Cd6HgS6Se (R3m)

The starting structure is that of CdS (F-43m), with 1/7 of the S replaced by Se and 1/7 of the Cd replaced by Hg in one ordered arrangement.

How was it computed?
Our DFT code relaxed the cell in HSE06, with our DFT code's soft PAW datasets, plane waves to 420 eV, Gaussian smearing of 0.02 eV, and energies, forces and stresses corrected to twice the k-points along each axis by r2SCAN's change. A copy was also relaxed with r2SCAN (our DFT code).

Computing times, on virtual CPUs of a shared AMD EPYC server
Method | k-points | One run
HSE06 (our DFT code) | 4×4×4 | 69 s on 6 CPUs
r2SCAN (our DFT code) | 7×7×7 | 2.3 min on 2 CPUs
TASK (VASP) | 7×7×7 | not given
r2SCAN+rVV10 (our DFT code) | 7×7×7 | 93 s on 4 CPUs
One run is the wall time to compute the 14-atom cell from scratch, at fixed geometry with those k-points, plus any analysis of its bands, orbitals and charges, which differs between methods. Semilocal runs correct the energies, forces and stresses of HSE06 (our DFT code) for a coarse k-mesh, and a single run's time leaves them out.

Spin-orbit coupling is left out of the properties listed below, though the crystal holds Hg. The formation energy's elemental references include the S8 molecule. The HSE06 k-mesh is coarse, which can put its gap about 0.05 eV off.

Where are the atoms?
The crystal is trigonal (R3m). Its primitive cell in fractional coordinates:
a, b, c = 4.191, 4.191, 24.077 Å; α, β, γ = 94.99°, 94.99°, 60°
S 0.9658 0.9658 0.8974
S 0.5342 0.5342 0.6026
S 0.8205 0.8205 0.4615
S 0.1068 0.1068 0.3204
S 0.3931 0.3931 0.1794
S 0.6794 0.6794 0.0383
Se 0.2502 0.2502 0.7505
Cd 0.0013 0.0013 0.0039
Cd 0.5696 0.5696 0.7088
Cd 0.856 0.856 0.568
Cd 0.1423 0.1423 0.4269
Cd 0.4286 0.4286 0.2859
Cd 0.7149 0.7149 0.1448
Hg 0.2872 0.2872 0.8617

What is known of its stability?
At 0 K, HSE06 finds no imaginary vibration at the zone centre.

What does the calculation predict?
Band gap (eV): HSE06 gives 1.31, r2SCAN gives 0.78
Formation energy (eV/atom): HSE06 gives −0.705, r2SCAN gives −0.730
Volume per atom (Å³): HSE06 gives 26.03, r2SCAN gives 25.95

In HSE06 the gap is direct. Local-orbital LDA in the program CP2K disagrees on the band gap, giving 0.14 eV. LDA in the program VASP disagrees on the band gap, giving 0.18 eV. The hybrid DD-r2SCANH+SOC in our DFT code has no result, as it needs a permittivity, and no sound one was reached.